Relaxed structures: CO2

Hydrostatic pressure was applied to CO2. The atoms and the lattice relaxed at each pressure.

CO2 (Pbcn), relaxed in optB86b-vdW (VASP):
{"group": "Pbcn", "cell": {"a": 4.749, "b": 6.238, "c": 5.791}, "sites": [["C", "4c", 0, 0.3548, 0.75], ["O", "8d", 0.2065, 0.3557, 0.8619]]}

CO2 (Pbcn), relaxed in vdW-DF3-opt2 (Quantum ESPRESSO):
{"group": "Pbcn", "cell": {"a": 4.753, "b": 6.199, "c": 5.741}, "sites": [["C", "4c", 0, 0.3534, 0.75], ["O", "8d", 0.2055, 0.3543, 0.8619]]}

CO2 (Pbcn), relaxed in r2SCAN+D4 (our DFT code):
{"group": "Pbcn", "cell": {"a": 4.801, "b": 6.267, "c": 5.713}, "sites": [["C", "4c", 0, 0.3531, 0.75], ["O", "8d", 0.2008, 0.3538, 0.8629]]}

CO2 (Pbcn), at 2 GPa, relaxed in vdW-DF3-opt2 (Quantum ESPRESSO):
{"group": "Pbcn", "cell": {"a": 4.535, "b": 5.905, "c": 5.509}, "sites": [["C", "4c", 0, 0.358, 0.75], ["O", "8d", 0.2168, 0.3593, 0.8645]]}

CO2 (Pbcn), at 2 GPa, relaxed in r2SCAN+D4 (our DFT code):
{"group": "Pbcn", "cell": {"a": 4.555, "b": 5.932, "c": 5.495}, "sites": [["C", "4c", 0, 0.3576, 0.75], ["O", "8d", 0.2138, 0.3587, 0.8643]]}

CO2 (Pbcn), at 2 GPa, relaxed in LDA (SIESTA):
{"group": "Pbcn", "cell": {"a": 4.381, "b": 5.655, "c": 5.248}, "sites": [["C", "4c", 0, 0.3595, 0.75], ["O", "8d", 0.2276, 0.3605, 0.871]]}

CO2 (Pbcn), at 4 GPa, relaxed in HSE06+D3 (VASP):
{"group": "Pbcn", "cell": {"a": 4.469, "b": 5.881, "c": 5.473}, "sites": [["C", "4c", 0, 0.3582, 0.75], ["O", "8d", 0.2183, 0.3596, 0.8647]]}

CO2 (Pbcn), at 4 GPa, relaxed in rVV10 (our DFT code):
{"group": "Pbcn", "cell": {"a": 4.442, "b": 5.774, "c": 5.413}, "sites": [["C", "4c", 0, 0.3592, 0.75], ["O", "8d", 0.2221, 0.3607, 0.866]]}

CO2 (Pbcn), at 4 GPa, relaxed in r2SCAN+D3(BJ) (our DFT code):
{"group": "Pbcn", "cell": {"a": 4.439, "b": 5.764, "c": 5.366}, "sites": [["C", "4c", 0, 0.3597, 0.75], ["O", "8d", 0.2199, 0.361, 0.8661]]}

CO2 (Pbcn), at 4 GPa, relaxed in vdW-DF3-opt2 (Quantum ESPRESSO):
{"group": "Pbcn", "cell": {"a": 4.428, "b": 5.748, "c": 5.375}, "sites": [["C", "4c", 0, 0.36, 0.75], ["O", "8d", 0.2223, 0.3615, 0.8666]]}

CO2 (Pbcn), at 4 GPa, relaxed in r2SCAN+D4 (our DFT code):
{"group": "Pbcn", "cell": {"a": 4.443, "b": 5.768, "c": 5.368}, "sites": [["C", "4c", 0, 0.3596, 0.75], ["O", "8d", 0.2197, 0.3609, 0.866]]}

CO2 (Pbcn), at 4 GPa, relaxed in LDA (SIESTA):
{"group": "Pbcn", "cell": {"a": 4.29, "b": 5.571, "c": 5.14}, "sites": [["C", "4c", 0, 0.3633, 0.75], ["O", "8d", 0.2324, 0.3644, 0.8732]]}

CO2 (Pbcn), at 8 GPa, relaxed in HSE06+D3 (VASP):
{"group": "Pbcn", "cell": {"a": 4.329, "b": 5.65, "c": 5.254}, "sites": [["C", "4c", 0, 0.3604, 0.75], ["O", "8d", 0.2255, 0.3623, 0.8686]]}

CO2 (Pbcn), at 8 GPa, relaxed in rVV10 (our DFT code):
{"group": "Pbcn", "cell": {"a": 4.317, "b": 5.582, "c": 5.248}, "sites": [["C", "4c", 0, 0.3615, 0.75], ["O", "8d", 0.2288, 0.3635, 0.8688]]}

CO2 (Pbcn), at 8 GPa, relaxed in r2SCAN+D3(BJ) (our DFT code):
{"group": "Pbcn", "cell": {"a": 4.307, "b": 5.565, "c": 5.202}, "sites": [["C", "4c", 0, 0.3619, 0.75], ["O", "8d", 0.2269, 0.3637, 0.8689]]}

CO2 (Pbcn), at 8 GPa, relaxed in optB86b-vdW (VASP):
{"group": "Pbcn", "cell": {"a": 4.309, "b": 5.566, "c": 5.218}, "sites": [["C", "4c", 0, 0.3623, 0.75], ["O", "8d", 0.2296, 0.3644, 0.8702]]}

CO2 (Pbcn), at 8 GPa, relaxed in vdW-DF3-opt2 (Quantum ESPRESSO):
{"group": "Pbcn", "cell": {"a": 4.299, "b": 5.552, "c": 5.202}, "sites": [["C", "4c", 0, 0.3623, 0.75], ["O", "8d", 0.2291, 0.3644, 0.8697]]}

CO2 (Pbcn), at 8 GPa, relaxed in r2SCAN+D4 (our DFT code):
{"group": "Pbcn", "cell": {"a": 4.309, "b": 5.567, "c": 5.204}, "sites": [["C", "4c", 0, 0.3618, 0.75], ["O", "8d", 0.2267, 0.3636, 0.8688]]}

CO2 (Pbcn), at 8 GPa, relaxed in LDA (SIESTA):
{"group": "Pbcn", "cell": {"a": 4.178, "b": 5.442, "c": 4.986}, "sites": [["C", "4c", 0, 0.3667, 0.75], ["O", "8d", 0.2382, 0.3683, 0.8767]]}
